Crystal record: Na4HI3 (Pm-3m)

Na4HI3 was derived from NaI (Fm-3m) by replacing 25% of the I by H in an ordered pattern.

Method
VASP relaxed the cell in PBEsol, with PBE PAW potentials (H, Na_pv, I), a 520 eV cutoff, Gaussian smearing of 0.02 eV. That geometry also served for the hybrid HSE06@PBE (GPAW). A copy was also relaxed with the machine-learned potential PET-OMAD-S and MS2 (GPAW).

Computing times, on virtual CPUs of a shared server
Method | k-points | One run
PBEsol (VASP) | 4×4×4 | not given
MS2 (GPAW) | 4×4×4 | 54 s on 2 CPUs
HSE06@PBE (GPAW) | 2×2×2 | 39 s on 2 CPUs
PET-OMAD-S | n/a | under 1 s on 1 CPU
One run is the wall time to compute the 8-atom cell from scratch, at fixed geometry with those k-points, plus any analysis of its bands, orbitals and charges, which differs between methods.

A machine-learned potential finds that this structure, once disturbed, distorts and gains at least 67 meV per atom. Spin-orbit coupling is left out of the properties listed below, though the crystal holds I. The formation energy's elemental references include the I2 molecule.

Structure
The crystal is cubic (Pm-3m). Its primitive cell in extended XYZ format, in Å:
8
Lattice="6.2392 0 0 0 6.2392 0 0 0 6.2392" pbc="T T T"
Na 0 0 0
Na 0 3.12 3.12
Na 3.12 0 3.12
Na 3.12 3.12 0
H 3.12 3.12 3.12
I 3.12 0 0
I 0 3.12 0
I 0 0 3.12

Stability
At 0 K, PBEsol finds it unstable, with imaginary vibration at the zone centre (down to 191i cm⁻¹).

Properties
Band gap (eV): PBEsol gives 2.91, HSE06@PBE gives 3.92, MS2 gives 3.59
Formation energy (eV/atom): PBEsol gives −1.003, PET-OMAD-S gives −0.984, MS2 gives −1.048
Volume per atom (Å³): PBEsol gives 30.36, PET-OMAD-S gives 30.27, MS2 gives 30.78
Bulk modulus (GPa): PBEsol gives 17, PET-OMAD-S gives 17
Harmonic-mean electron mass (m_e): PBEsol gives 0.420, MS2 gives 0.438
Mean electronic permittivity: PBEsol gives 3.44
Shear modulus (GPa): PBEsol gives 10, PET-OMAD-S gives 10

In PBEsol the gap is direct in this ordered cell; the valence edge is mainly H s; the conduction edge is mainly Na s.